Monoclinic CsRb3Cd2Pb2 from first principles

CsRb3Cd2Pb2 was derived from Cs2CdPb (Cmcm) by replacing 75% of the Cs by Rb in an ordered pattern.

HSE06: hybrid DFT (VASP), gave the structure
G0W0@r2SCAN: many-body GW (VASP), at the HSE06 geometry
r2SCAN: meta-GGA DFT (VASP), relaxed for itself

Computing times, on virtual CPUs of a shared Intel Xeon server
Method | k-points | One run
HSE06 (VASP) | 3×3×3 | 7.5 min on 16 CPUs
r2SCAN (VASP) | 4×4×4 | 5.1 min on 2 CPUs
HSE12s (VASP) | 2×2×2 | 1.7 min on 8 CPUs
G0W0@r2SCAN (VASP) | 2×2×2 | 43 min on 16 CPUs
evGW0@r2SCAN (VASP) | 2×2×2 | 44 min on 16 CPUs
One run is the wall time to compute the 8-atom cell from scratch, at fixed geometry with those k-points, plus any analysis of its bands, orbitals and charges, which differs between methods. Semilocal runs correct the energies, forces and stresses of HSE06 (VASP) for a coarse k-mesh, and a single run's time leaves them out.

The G0W0@r2SCAN gap is rough, as its basis and k-mesh aren't fully converged. Spin-orbit coupling is left out of the properties listed below, though the crystal holds Pb. The HSE06 k-mesh is coarse, which can put its gap about 0.05 eV off. A review of the runs doubts the band gap from LDA (SIESTA), as the result may owe much to the strain of another method's geometry.

The crystal is monoclinic (Pm). Its primitive cell in JSON:
{"lattice_angstrom": [[5.8362, -4.3687, 0.0], [5.9513, 4.5252, 0.0], [0.0, 0.0, 6.927]], "species": ["Cd", "Cd", "Rb", "Rb", "Rb", "Cs", "Pb", "Pb"], "fractional": [[0.9967, 0.9989, 0.9996], [0.9967, 0.9989, 0.5004], [0.8191, 0.5165, 0.25], [0.1854, 0.4795, 0.75], [0.4693, 0.1803, 0.25], [0.5295, 0.8189, 0.75], [0.252, 0.7412, 0.25], [0.7513, 0.2658, 0.75]]}

Band gap (eV): HSE06 gives 0.36, G0W0@r2SCAN gives 0.62, r2SCAN gives 0.33
Formation energy (eV/atom): HSE06 gives −0.195, r2SCAN gives −0.273
Volume per atom (Å³): HSE06 gives 45.38, r2SCAN gives 44.30
Harmonic-mean electron mass (m_e): r2SCAN gives 0.361

In HSE06 the gap is indirect. The self-consistent evGW0@r2SCAN in the program VASP gives a band gap of 0.68 eV. EV93 in the program VASP disagrees on the harmonic-mean electron mass, giving 0.223 m_e. Local-orbital LDA in the program SIESTA disagrees on the band gap, giving 0.00 eV.

At 0 K, the machine-learned potential PET-OMat-S finds no imaginary vibration in a supercell of 64 atoms.